Relaxed structures: YZr3Al8

The amount of Ti in YZr3Al8 was varied, by putting it in place of one Zr atom (next to 12 Al, 3 Y and 1 Zr) in cells of 36 and 24 atoms. In each cell the atoms and the lattice relaxed.

Ti substituting for Zr (next to 12 Al, 3 Y and 1 Zr) in YZr3Al8 (P3m1), 11.1% Ti, relaxed in r2SCAN:
{"group": "P31m", "cell": {"a": 9.203, "c": 8.873}, "sites": [["Al", "3c", 0, 0.163, 0.1925], ["Al", "3c", 0, 0.3333, 0.9333], ["Al", "3c", 0, 0.334, 0.4367], ["Al", "3c", 0, 0.5039, 0.6805], ["Al", "6d", 0.163, 0.8305, 0.6812], ["Al", "6d", 0.1701, 0.504, 0.1902], ["Ti", "1a", 0, 0, 0.8548], ["Y", "3c", 0, 0.671, 0.9991], ["Zr", "1a", 0, 0, 0.5045], ["Zr", "2b", "1/3", "2/3", 0.5], ["Zr", "2b", "1/3", "2/3", 0.8615], ["Zr", "3c", 0, 0.6672, 0.3711]]}

Ti substituting for Zr (next to 12 Al, 3 Y and 1 Zr) in YZr3Al8 (P3m1), 11.1% Ti, relaxed in PBEsol:
{"group": "P31m", "cell": {"a": 9.156, "c": 8.831}, "sites": [["Al", "3c", 0, 0.496, 0.3194], ["Al", "3c", 0, 0.666, 0.5633], ["Al", "3c", 0, 0.6667, 0.0665], ["Al", "3c", 0, 0.8371, 0.8078], ["Al", "6d", 0.1629, 0.3325, 0.3187], ["Al", "6d", 0.1702, 0.6661, 0.81], ["Ti", "1a", 0, 0, 0.1446], ["Y", "3c", 0, 0.3292, 0.0009], ["Zr", "1a", 0, 0, 0.4957], ["Zr", "2b", "1/3", "2/3", 0.1383], ["Zr", "2b", "1/3", "2/3", 0.5], ["Zr", "3c", 0, 0.3328, 0.629]]}

Ti substituting for Zr (next to 12 Al, 3 Y and 1 Zr) in YZr3Al8 (P3m1), 16.7% Ti, relaxed in r2SCAN:
24
Lattice="5.3072 0 0 -2.6536 4.5961 0 0 0 17.723" pbc="T T T"
Y 0 0 0.012
Al -1.298 2.315 1.71
Al 1.298 2.315 1.71
Al 0 4.563 1.71
Zr 0 0 3.317
Al 2.654 1.532 3.891
Zr 0 3.064 4.477
Al 1.298 0.749 6.053
Al 4.009 0.749 6.053
Al 2.654 3.097 6.053
Ti 0 3.064 7.587
Al 2.654 1.532 8.262
Y 0 0 8.827
Al -1.297 2.315 10.531
Al 1.297 2.315 10.531
Al 0 4.562 10.531
Zr 0 0 12.122
Al 2.654 1.532 12.713
Zr 0 3.064 13.282
Al 1.3 0.751 14.883
Al 4.007 0.751 14.883
Al 2.654 3.095 14.883
Zr 0 3.064 16.493
Al 2.654 1.532 17.139

Ti substituting for Zr (next to 12 Al, 3 Y and 1 Zr) in YZr3Al8 (P3m1), 16.7% Ti, relaxed in PBEsol:
24
Lattice="5.2804 0 0 -2.6402 4.5729 0 0 0 17.6399" pbc="T T T"
Y 0 0 0.011
Al -1.291 2.304 1.699
Al 1.291 2.304 1.699
Al 0 4.539 1.699
Zr 0 0 3.299
Al 2.64 1.524 3.871
Zr 0 3.049 4.453
Al 1.291 0.745 6.025
Al 3.99 0.745 6.025
Al 2.64 3.083 6.025
Ti 0 3.049 7.554
Al 2.64 1.524 8.226
Y 0 0 8.787
Al -1.289 2.304 10.482
Al 1.289 2.304 10.482
Al 0 4.537 10.482
Zr 0 0 12.064
Al 2.64 1.524 12.655
Zr 0 3.049 13.221
Al 1.292 0.746 14.816
Al 3.988 0.746 14.816
Al 2.64 3.08 14.816
Zr 0 3.049 16.417
Al 2.64 1.524 17.06
